Relaxed structures: LaNi4Zn8

In LaNi4Zn8, one Zn atom in 16 (10-fold site) was replaced by Mg or Cu. All runs used one cell of 26 atoms, in which the atoms and the lattice relaxed.

LaNi4Zn8 (C2/m), relaxed in r2SCAN (our DFT code):
{"group": "C2/m", "cell": {"a": 9.943, "b": 8.609, "c": 4.997, "beta": 120.04}, "sites": [["La", "2a", 0, 0, 0], ["Ni", "4e", 0.25, 0.25, 0], ["Ni", "4f", 0.25, 0.25, 0.5], ["Zn", "4g", 0, 0.3469, 0], ["Zn", "4h", 0, 0.2307, 0.5], ["Zn", "4i", 0.1531, 0.5, 0.6538], ["Zn", "4i", 0.2308, 0, 0.7305]]}

LaNi4Zn8 (C2/m), relaxed in PBEsol (our DFT code):
{"group": "C2/m", "cell": {"a": 9.887, "b": 8.553, "c": 4.975, "beta": 120.12}, "sites": [["La", "2a", 0, 0, 0], ["Ni", "4e", 0.25, 0.25, 0], ["Ni", "4f", 0.25, 0.25, 0.5], ["Zn", "4g", 0, 0.3467, 0], ["Zn", "4h", 0, 0.2287, 0.5], ["Zn", "4i", 0.1532, 0.5, 0.6536], ["Zn", "4i", 0.2288, 0, 0.7287]]}

LaNi4Zn8 (C2/m), relaxed in BEEF-vdW (VASP):
{"group": "C2/m", "cell": {"a": 10.143, "b": 8.775, "c": 5.113, "beta": 120.11}, "sites": [["La", "2a", 0, 0, 0], ["Ni", "4e", 0.25, 0.25, 0], ["Ni", "4f", 0.25, 0.25, 0.5], ["Zn", "4g", 0, 0.3465, 0], ["Zn", "4h", 0, 0.2265, 0.5], ["Zn", "4i", 0.1536, 0.5, 0.6549], ["Zn", "4i", 0.2269, 0, 0.7268]]}

Mg substituting for Zn (10-fold site) in LaNi4Zn8 (C2/m), 1 in 16, relaxed in r2SCAN (our DFT code):
26
Lattice="-4.3116 4.3369 2.5046 4.3116 4.3369 2.5046 4.3116 4.3458 -7.5291" pbc="T T T"
Ni 2.155 6.513 -6.275
Zn 2.326 4.344 -5.021
Zn 4.315 6.371 -5.02
La 0.049 8.679 -4.978
Zn 5.651 8.69 -4.96
Ni 2.168 6.518 -3.768
Ni 2.147 10.806 -3.759
Zn 1.34 4.334 -2.576
Zn 0.004 6.653 -2.517
Zn 4.321 7.347 -2.512
Zn 2.026 8.68 -2.516
Zn 4.321 10.014 -2.52
Ni 6.467 6.511 -1.262
Ni 2.147 6.555 -1.274
Ni 2.168 10.843 -1.264
La 0.049 8.682 -0.055
Zn -0.056 2.985 -0.004
Mg 2.314 4.339 -0.004
Zn -0.056 5.693 -0.003
Zn 4.295 6.355 -0.008
Zn 3.016 8.683 0.025
Ni -2.181 6.471 1.236
Ni 2.131 6.544 1.261
Zn -1.296 4.332 2.472
Zn -0.017 6.66 2.505
Zn 1.936 8.676 2.501

Mg substituting for Zn (10-fold site) in LaNi4Zn8 (C2/m), 1 in 16, relaxed in PBEsol (our DFT code):
26
Lattice="-4.2834 4.3092 2.4934 4.2834 4.3092 2.4934 4.2834 4.3175 -7.4944" pbc="T T T"
Zn 2.333 4.315 -4.997
Zn 4.286 6.305 -4.997
La 0.049 8.623 -4.959
Zn 5.617 8.626 -4.94
Ni 2.151 6.477 -3.751
Ni 6.421 10.779 -3.753
Ni 2.132 10.734 -3.744
Zn 1.333 4.314 -2.562
Zn 0.002 6.636 -2.504
Zn 4.29 7.299 -2.504
Zn 1.99 8.625 -2.504
Zn 4.29 9.951 -2.504
Ni 2.132 6.516 -1.264
Ni 6.421 6.471 -1.255
Ni 2.151 10.773 -1.257
Zn -0.052 2.966 0
Mg 2.317 4.311 -0.004
Zn -0.052 5.657 -0.007
Zn 4.269 6.311 -0.007
La 0.049 8.627 -0.049
Zn 2.996 8.634 0.023
Ni -2.166 6.427 1.234
Ni 2.117 6.505 1.252
Zn -1.288 4.298 2.463
Zn -0.014 6.621 2.493
Zn 1.907 8.621 2.49

Mg substituting for Zn (10-fold site) in LaNi4Zn8 (C2/m), 1 in 16, relaxed in BEEF-vdW (VASP):
26
Lattice="-4.397 4.4141 2.5621 4.397 4.4141 2.5621 4.397 4.4238 -7.7031" pbc="T T T"
Zn 2.414 4.421 -5.137
Zn 4.398 6.441 -5.137
La 0.054 8.833 -5.102
Zn 5.775 8.843 -5.087
Ni 2.206 6.636 -3.857
Ni 6.591 11.045 -3.858
Ni 2.19 11.004 -3.847
Zn 1.378 4.414 -2.624
Zn 0.001 6.816 -2.575
Zn 4.404 7.475 -2.569
Zn 2.022 8.835 -2.575
Zn 4.404 10.195 -2.58
Ni 6.591 6.626 -1.292
Ni 2.19 6.667 -1.302
Ni 2.206 11.035 -1.293
Zn -0.052 3.038 -0.001
Mg 2.367 4.416 -0.004
Zn -0.052 5.795 -0.008
Zn 4.378 6.428 -0.008
La 0.054 8.838 -0.047
Zn 3.077 8.838 0.019
Ni -2.222 6.589 1.266
Ni 2.175 6.658 1.287
Zn -1.32 4.409 2.535
Zn -0.019 6.819 2.562
Zn 1.951 8.831 2.558

Mg substituting for Zn (10-fold site) in LaNi4Zn8 (C2/m), 1 in 16, relaxed in HSE06 (our DFT code):
26
Lattice="-4.3411 4.3592 2.5446 4.3411 4.3592 2.5446 4.3411 4.3721 -7.6563" pbc="T T T"
Zn 2.38 4.369 -5.106
Zn 4.338 6.371 -5.107
La 0.074 8.727 -5.074
Zn 5.727 8.731 -5.047
Ni 2.177 6.561 -3.834
Ni 2.158 10.875 -3.826
Ni 6.501 10.913 -3.837
Zn 1.386 4.366 -2.62
Zn -0.003 6.726 -2.561
Zn 4.344 7.37 -2.559
Zn 2.002 8.728 -2.561
Zn 4.344 10.086 -2.564
Ni 2.141 2.155 -1.29
Ni 6.501 6.543 -1.286
Ni 2.158 6.581 -1.297
Ni 2.177 10.895 -1.289
Zn -0.069 2.984 -0.003
Mg 2.338 4.362 -0.006
Zn -0.069 5.741 -0.009
Zn 4.32 6.374 -0.009
La 0.074 8.729 -0.049
Zn 3.037 8.731 0.02
Ni 2.141 6.57 1.279
Zn -1.304 4.353 2.513
Zn -0.021 6.71 2.542
Zn 1.922 8.722 2.539

Cu substituting for Zn (10-fold site) in LaNi4Zn8 (C2/m), 1 in 16, relaxed in r2SCAN (our DFT code):
26
Lattice="-4.2891 4.2941 2.4915 4.2891 4.2941 2.4915 4.2891 4.3032 -7.4901" pbc="T T T"
Zn 2.303 4.301 -4.995
Zn 4.284 6.253 -4.997
Zn 2.958 8.577 -4.979
Ni 6.426 6.458 -3.751
Ni 2.152 10.729 -3.755
Ni 2.14 2.156 -3.739
Ni 2.137 6.438 -3.747
La 4.252 4.295 -2.453
Zn -0.005 6.643 -2.501
Zn 4.286 7.283 -2.516
Zn 1.951 8.595 -2.503
Zn 4.286 9.907 -2.49
Zn 1.293 4.305 -2.438
Ni 2.152 6.461 -1.251
Zn 0.072 2.998 0.014
Cu 2.326 4.296 -0.004
Zn 0.072 5.595 -0.022
Zn 4.279 6.286 -0.005
Zn 2.958 8.613 -0.027
Ni -2.136 6.426 1.24
Ni 2.153 6.461 1.244
Zn 1.293 4.287 2.43
La 4.252 4.297 2.445
Zn -0.01 6.601 2.488
Zn 2.032 8.59 2.488
Ni 2.14 6.437 3.731

Cu substituting for Zn (10-fold site) in LaNi4Zn8 (C2/m), 1 in 16, relaxed in PBEsol (our DFT code):
26
Lattice="-4.2613 4.266 2.4817 4.2613 4.266 2.4817 4.2613 4.2724 -7.4561" pbc="T T T"
Zn 2.303 4.271 -4.972
Zn 4.257 6.198 -4.973
Zn 2.939 8.523 -4.956
Ni 2.128 2.14 -3.723
Ni 2.123 6.394 -3.729
Ni 6.385 6.413 -3.733
Ni 2.137 10.66 -3.735
Zn -0.005 6.609 -2.488
Zn 4.259 7.232 -2.5
Zn 1.926 8.537 -2.49
Zn 4.259 9.842 -2.48
Zn 1.286 4.271 -2.428
La 4.225 4.265 -2.447
Ni 2.137 6.414 -1.245
Zn 0.067 2.978 0.01
Cu 2.328 4.268 -0.003
Zn 0.067 5.558 -0.015
Zn 4.252 6.216 -0.004
Zn 2.939 8.55 -0.024
Ni -2.121 6.385 1.236
Ni 2.141 6.416 1.24
Zn 1.286 4.264 2.423
La 4.225 4.271 2.441
Zn -0.009 6.585 2.48
Zn 1.997 8.534 2.479
Ni 2.128 6.396 3.717

Cu substituting for Zn (10-fold site) in LaNi4Zn8 (C2/m), 1 in 16, relaxed in BEEF-vdW (VASP):
26
Lattice="-4.3728 4.3765 2.5478 4.3728 4.3765 2.5478 4.3728 4.3889 -7.6648" pbc="T T T"
Zn 2.381 4.386 -5.112
Zn 4.369 6.351 -5.113
Zn 3.011 8.747 -5.096
Ni 2.184 2.199 -3.827
Ni 2.179 6.564 -3.836
Ni 6.552 6.584 -3.84
Ni 2.193 10.939 -3.844
Zn -0.004 6.797 -2.562
Zn 4.371 7.419 -2.565
Zn 1.96 8.762 -2.564
Zn 4.371 10.105 -2.563
Zn 1.321 4.385 -2.502
La 4.334 4.377 -2.52
Ni 2.193 6.586 -1.284
Zn 0.073 3.051 0.012
Cu 2.404 4.38 -0.005
Zn 0.073 5.708 -0.022
Zn 4.362 6.361 -0.008
Zn 3.011 8.777 -0.031
Ni -2.177 6.549 1.266
Ni 2.196 6.587 1.271
Zn 1.321 4.374 2.491
La 4.334 4.382 2.509
Zn -0.011 6.775 2.545
Zn 2.033 8.756 2.542
Ni 2.184 6.56 3.816

Cu substituting for Zn (10-fold site) in LaNi4Zn8 (C2/m), 1 in 16, relaxed in HSE06 (our DFT code):
26
Lattice="-4.3182 4.321 2.5279 4.3182 4.321 2.5279 4.3182 4.3392 -7.615" pbc="T T T"
Zn 2.341 4.335 -5.079
Zn 4.318 6.274 -5.082
Zn 2.954 8.637 -5.071
Ni 2.156 2.176 -3.803
Ni 2.156 6.484 -3.814
Ni 6.474 6.506 -3.816
Ni 2.174 10.796 -3.824
Zn 4.319 7.317 -2.561
Zn 1.945 8.656 -2.551
Zn 1.306 4.338 -2.479
La 4.265 4.324 -2.498
Zn 0 6.716 -2.549
Zn 4.319 9.995 -2.542
Ni 2.174 6.515 -1.279
Zn 0.084 3.005 0.017
Cu 2.365 4.326 -0.008
Zn 0.084 5.646 -0.032
Zn 4.31 6.299 -0.008
Zn 2.954 8.675 -0.032
Ni -2.147 6.459 1.254
Ni 2.171 6.513 1.258
Zn 1.306 4.313 2.463
La 4.265 4.327 2.483
Zn -0.008 6.673 2.52
Zn 2.016 8.647 2.52
Ni 2.156 6.475 3.787
